Crystal record: Fe5CoNi6 (Immm)

This crystal was derived from Fe5CoPt6 (Immm) by replacing Pt by Ni.

Structure relaxed by r2SCAN in our DFT code. Relaxed separately: PBEsol (our DFT code) and the machine-learned potential PET-OMat-S.

Computing times, on virtual CPUs of a shared AMD EPYC server
Method | k-points | One run
r2SCAN (our DFT code) | 9×9×9 | 4 min on 6 CPUs
r2SCAN (VASP) | 9×9×9 | not given
PBEsol (our DFT code) | 9×9×9 | 2.5 min on 2 CPUs
PET-OMat-S | n/a | under 1 s on 1 CPU
PBEsol+DMFT (w2dynamics) | 10×10×10 | not given
One run is the wall time to compute the 12-atom cell from scratch, at fixed geometry with those k-points, plus any analysis of its bands, orbitals and charges, which differs between methods. DMFT's k-points and times are for primitive cells, which can have fewer atoms, and one run covers its bands and all the iterations of its loop.

r2SCAN tends to overstate a metal's moments. The density of states is a broadened average over interpolated bands, and can be 20% or more from the value at the Fermi level itself. The spins were started parallel, and another order may lie lower.

{"space_group": "Immm (No. 71)", "abc_angstrom": [3.526, 7.094, 10.618], "angles": [90, 90, 90], "sites": [["Fe", "2a", 0, 0, 0], ["Fe", "4i", 0, 0, 0.3364], ["Fe", "4j", 0.5, 0, 0.1649], ["Co", "2d", 0, 0.5, 0], ["Ni", "4h", 0, 0.2483, 0.5], ["Ni", "8l", 0, 0.251, 0.1661]]}

Formation energy (eV/atom): r2SCAN gives −0.106, PBEsol gives −0.054, PET-OMat-S gives −0.059
Spin moment per atom (μB): r2SCAN gives 1.69, PBEsol gives 1.53
Volume per atom (Å³): r2SCAN gives 11.07, PBEsol gives 10.72, PET-OMat-S gives 11.14
Bulk modulus (GPa): PET-OMat-S gives 175
Density of states within 0.4 eV of E_F (states/eV per atom): r2SCAN gives 0.59, PBEsol gives 0.82

It has no band gap in r2SCAN, and the states at the Fermi level are mainly Fe d and Ni d. Dynamical mean-field theory (PBEsol+DMFT in w2dynamics; U = 7.3 eV and J = 0.88 eV on Co d; U = 6.6 eV and J = 0.82 eV on Fe d; U = 8.5 eV and J = 0.93 eV on Ni d) describes the paramagnet at 600 K. Such results depend on U and J. The paramagnet is a bad metal, in which d electrons of Fe scatter too strongly to form quasiparticles, so it has no mass enhancement. It has unscreened d moments of up to 2.3 μB.

At 0 K, PET-OMat-S finds no imaginary vibration in a supercell of 24 atoms.